PdCu3Au3In5 (P3m1)

PdCu3Au3In5 was modelled from PdNi3Au3In5 (P3m1; itself made from NiIn by substitution) by replacing Ni by Cu.

How was it computed?
Structure relaxed by r2SCAN in our DFT code. Relaxed separately: the hybrid HSE06 (our DFT code), PBEsol (VASP) and the machine-learned potential PET-OMat-S.

Computing times, on virtual CPUs of a shared AMD EPYC server
Method | k-points | One run
r2SCAN (our DFT code) | 7×7×3 | 93 s on 1 CPU
PBEsol (VASP) | 7×7×3 | not given
r2SCAN (our DFT code, second run) | 7×7×3 | 52 s on 1 CPU
HSE06 (our DFT code) | 7×7×3 | 77 s on 8 CPUs
PET-OMat-S | n/a | under 1 s on 1 CPU
One run is the wall time to compute the 12-atom cell from scratch, at fixed geometry with those k-points, plus any analysis of its bands, orbitals and charges, which differs between methods.

A machine-learned potential finds that this structure, once disturbed, distorts and gains at least 5 meV per atom. HSE06 tends to make a metal's bands too wide and its moments too large, so a GGA is often nearer to measurement. The density of states is a broadened average over interpolated bands, and can be 20% or more from the value at the Fermi level itself.

Where are the atoms?
data_PdCu3Au3In5
_symmetry_space_group_name_H-M 'P3m1'
_symmetry_Int_Tables_number 156
_cell_length_a 5.442
_cell_length_b 5.442
_cell_length_c 9.206
_cell_angle_alpha 90
_cell_angle_beta 90
_cell_angle_gamma 120
loop_
_atom_site_label
_atom_site_fract_x
_atom_site_fract_y
_atom_site_fract_z
Cu1 0.1702 0.3403 0.4922
Pd1 0.3333 0.6667 0.2585
In1 0 0 0.2592
In2 0.6667 0.3333 0.1165
In3 0.3333 0.6667 0.7284
In4 0 0 0.7258
In5 0.6667 0.3333 0.4671
Au1 0.1669 0.3339 0.9893

What does the calculation predict?
Property | r2SCAN | HSE06 | PBEsol | PET-OMat-S
Formation energy (eV/atom) | −0.090 | −0.121 | −0.066 | −0.069
Volume per atom (Å³) | 19.67 | 19.96 | 19.27 | 20.44
Density of states within 0.4 eV of E_F (states/eV per atom) | 0.34 | 0.28 | 0.36 | n/a

It has no band gap in r2SCAN. It has none in HSE06 either.

What is known of its stability?
At 0 K, PET-OMat-S finds it unstable, with imaginary vibration at the zone centre (down to 26i cm⁻¹).